Crystal record: In2Ga2NSb3 (R3m)

In2Ga2NSb3 was modelled from In2Ga2PSb3 (R3m; itself made from InSb by substitution) by replacing P by N.

The geometry is from PBEsol (VASP, 520 eV cutoff) under symmetry constraints. Values from the machine-learned potential MACE-MPA-0 follow a separate relaxation.

Computing times, on virtual CPUs of a shared server
Method | k-points | One run
PBEsol (VASP) | 9×9×9 | 5.5 min on 2 CPUs
MACE-MPA-0 | n/a | under 1 s on 1 CPU
One run is the wall time to compute the 8-atom cell from scratch, at fixed geometry with those k-points, plus any analysis of its bands, orbitals and charges, which differs between methods.

The density of states is a broadened average over interpolated bands, and can be 20% or more from the value at the Fermi level itself.

The crystal is trigonal, R3m (No. 160, hexagonal axes), with a = 4.178 Å, c = 41.926 Å. Its sites are N 3a (0, 0, 0.0571); Ga 3a (0, 0, 0.0111), 3a (0, 0, 0.2571); In 3a (0, 0, 0.7345), 3a (0, 0, 0.5005); Sb 3a (0, 0, 0.8030), 3a (0, 0, 0.5671), 3a (0, 0, 0.3196).

Property | Method and value
Formation energy (eV/atom) | PBEsol gives 0.090, MACE-MPA-0 gives 0.053
Volume per atom (Å³) | PBEsol gives 26.41, MACE-MPA-0 gives 27.66
Bulk modulus (GPa) | MACE-MPA-0 gives 50
Density of states at E_F (states/eV per atom) | PBEsol gives 0.17

It has no band gap in PBEsol.

At 0 K, MACE-MPA-0 finds no imaginary vibration in a supercell of 32 atoms. In PBEsol it is unstable against its elements.